Relaxed structures: AgCu

The amount of Ni in AgCu was varied, by putting it in place of one Cu atom (site 2 of 3) in cells of 30 and 10 atoms. In each cell the atoms and the lattice relaxed.

AgCu (R-3m), relaxed in r2SCAN:
{"group": "R-3m", "cell": {"a": 2.772, "c": 65.563}, "sites": [["Ag", "3b", 0, 0, 0.5], ["Ag", "6c", 0, 0, 0.0916], ["Ag", "6c", 0, 0, 0.2042], ["Cu", "3a", 0, 0, 0], ["Cu", "6c", 0, 0, 0.3041], ["Cu", "6c", 0, 0, 0.3916]]}

AgCu (R-3m), relaxed in PBEsol:
{"group": "R-3m", "cell": {"a": 2.749, "c": 64.987}, "sites": [["Ag", "3b", 0, 0, 0.5], ["Ag", "6c", 0, 0, 0.0921], ["Ag", "6c", 0, 0, 0.2039], ["Cu", "3a", 0, 0, 0], ["Cu", "6c", 0, 0, 0.3038], ["Cu", "6c", 0, 0, 0.3922]]}

AgCu (R-3m), relaxed in r2SCAN+rVV10:
{"group": "R-3m", "cell": {"a": 2.757, "c": 65.19}, "sites": [["Ag", "3b", 0, 0, 0.5], ["Ag", "6c", 0, 0, 0.0918], ["Ag", "6c", 0, 0, 0.2041], ["Cu", "3a", 0, 0, 0], ["Cu", "6c", 0, 0, 0.304], ["Cu", "6c", 0, 0, 0.3918]]}

Ni substituting for Cu (site 2 of 3) in AgCu (R-3m), 6.67% Ni, relaxed in r2SCAN:
30
Lattice="-0.005 -4.7916 0.0016 -4.1421 2.3914 -0.0032 1.3682 -0.79 -21.9069" pbc="T T T"
Cu -1.4 -2.38 -20.002
Cu -2.786 0.002 -20.004
Cu -0.007 0.004 -20.002
Cu -2.782 -1.589 -18.093
Cu -0.02 -1.588 -18.091
Cu -1.397 0.806 -18.094
Ag -0.019 -3.185 -15.896
Ag -1.398 -0.791 -15.898
Ag -2.777 1.603 -15.901
Ag -1.395 -2.392 -13.423
Ag -2.773 0.004 -13.425
Ag -0.011 0.006 -13.424
Ag -2.771 -1.596 -10.955
Ag -0.008 -1.594 -10.953
Ag -1.386 0.8 -10.95
Ag -0.004 -3.194 -8.479
Ag -1.383 -0.8 -8.481
Ag -2.763 1.595 -8.484
Ag -1.379 -2.398 -6.003
Ag -2.76 -0.006 -6.005
Ag 0.002 -0.001 -6.004
Cu -2.761 -1.628 -3.809
Cu 0.024 -1.586 -3.807
Cu -1.397 0.807 -3.809
Cu -0.001 -3.195 -1.913
Cu -1.381 -0.802 -1.915
Ni -2.759 1.593 -1.914
Cu -1.404 -2.409 -0.012
Cu -2.763 0.02 -0.014
Cu -4.124 2.381 -0.016

Ni substituting for Cu (site 2 of 3) in AgCu (R-3m), 6.67% Ni, relaxed in PBEsol:
30
Lattice="-0.0049 -4.7532 0.0009 -4.109 2.3723 -0.0019 1.3623 -0.7865 -21.7071" pbc="T T T"
Cu -1.383 -2.366 -19.8
Cu -2.756 0 -19.801
Cu -0.002 0.001 -19.8
Cu -2.754 -1.58 -17.889
Cu -0.014 -1.579 -17.888
Cu -1.379 0.796 -17.889
Ag -0.013 -3.163 -15.713
Ag -1.382 -0.788 -15.714
Ag -2.75 1.588 -15.718
Ag -1.38 -2.375 -13.282
Ag -2.747 0.002 -13.282
Ag -0.007 0.004 -13.282
Ag -2.746 -1.585 -10.855
Ag -0.006 -1.582 -10.854
Ag -1.372 0.792 -10.851
Ag -0.003 -3.168 -8.422
Ag -1.372 -0.794 -8.423
Ag -2.74 1.582 -8.427
Ag -1.369 -2.379 -5.988
Ag -2.738 -0.006 -5.988
Ag 0.002 -0.001 -5.988
Cu -2.74 -1.61 -3.812
Cu 0.019 -1.576 -3.811
Cu -1.383 0.799 -3.812
Cu -0.002 -3.169 -1.913
Cu -1.37 -0.795 -1.914
Ni -2.737 1.58 -1.915
Cu -1.39 -2.388 -0.01
Cu -2.741 0.017 -0.011
Cu -4.093 2.363 -0.013

Ni substituting for Cu (site 2 of 3) in AgCu (R-3m), 6.67% Ni, relaxed in r2SCAN+rVV10:
30
Lattice="-0.0045 -4.7661 0.0011 -4.1207 2.3791 -0.0023 1.3646 -0.7879 -21.7693" pbc="T T T"
Cu -1.388 -2.371 -19.869
Cu -2.766 0.001 -19.87
Cu -0.004 0.002 -19.869
Cu -2.763 -1.583 -17.965
Cu -0.015 -1.582 -17.964
Cu -1.385 0.8 -17.965
Ag -0.015 -3.17 -15.782
Ag -1.387 -0.789 -15.783
Ag -2.759 1.593 -15.786
Ag -1.385 -2.381 -13.332
Ag -2.756 0.003 -13.333
Ag -0.008 0.005 -13.332
Ag -2.755 -1.589 -10.886
Ag -0.006 -1.586 -10.885
Ag -1.377 0.795 -10.881
Ag -0.003 -3.177 -8.433
Ag -1.376 -0.796 -8.434
Ag -2.748 1.587 -8.438
Ag -1.372 -2.385 -5.98
Ag -2.746 -0.006 -5.982
Ag 0.002 -0.001 -5.981
Cu -2.747 -1.616 -3.798
Cu 0.021 -1.579 -3.797
Cu -1.388 0.802 -3.798
Cu -0.001 -3.178 -1.907
Cu -1.374 -0.797 -1.909
Ni -2.745 1.585 -1.908
Cu -1.394 -2.395 -0.011
Cu -2.748 0.018 -0.013
Cu -4.104 2.37 -0.014

Ni substituting for Cu (site 2 of 3) in AgCu (R-3m), 20% Ni, spin-polarized, relaxed in r2SCAN (doubtful: two programs disagree under PBEsol):
10
Lattice="-2.7582 0 0 1.3791 -2.3887 0 1.3791 0.7962 21.886" pbc="T T T"
Cu 0 -1.592 1.894
Cu -1.379 -0.796 3.805
Ag 0 0 5.999
Ag 0 -1.592 8.476
Ag 1.379 -0.796 10.95
Ag 0 0 13.424
Ag 0 -1.592 15.902
Cu 1.379 -0.796 18.093
Ni 0 0 19.972
Cu 0 -1.592 21.859

Ni substituting for Cu (site 2 of 3) in AgCu (R-3m), 20% Ni, spin-polarized, relaxed in PBEsol (doubtful: two programs disagree under PBEsol):
10
Lattice="-2.7342 0 0 1.3671 -2.3679 0 1.3671 0.7893 21.7019" pbc="T T T"
Cu 0 -1.579 1.896
Cu -1.367 -0.789 3.809
Ag 0 0 5.986
Ag 0 -1.579 8.425
Ag 1.367 -0.789 10.858
Ag 0 0 13.291
Ag 0 -1.579 15.729
Cu 1.367 -0.789 17.906
Ni 0 0 19.786
Cu 0 -1.579 21.673

Ni substituting for Cu (site 2 of 3) in AgCu (R-3m), 20% Ni, spin-polarized, relaxed in r2SCAN+rVV10:
10
Lattice="-2.7432 0 0 1.3716 -2.3757 0 1.3716 0.7919 21.7576" pbc="T T T"
Cu 0 -1.584 1.89
Cu -1.372 -0.792 3.796
Ag 0 0 5.978
Ag 0 -1.584 8.433
Ag 1.372 -0.792 10.885
Ag 0 0 13.338
Ag 0 -1.584 15.793
Cu 1.372 -0.792 17.973
Ni 0 0 19.848
Cu 0 -1.584 21.732
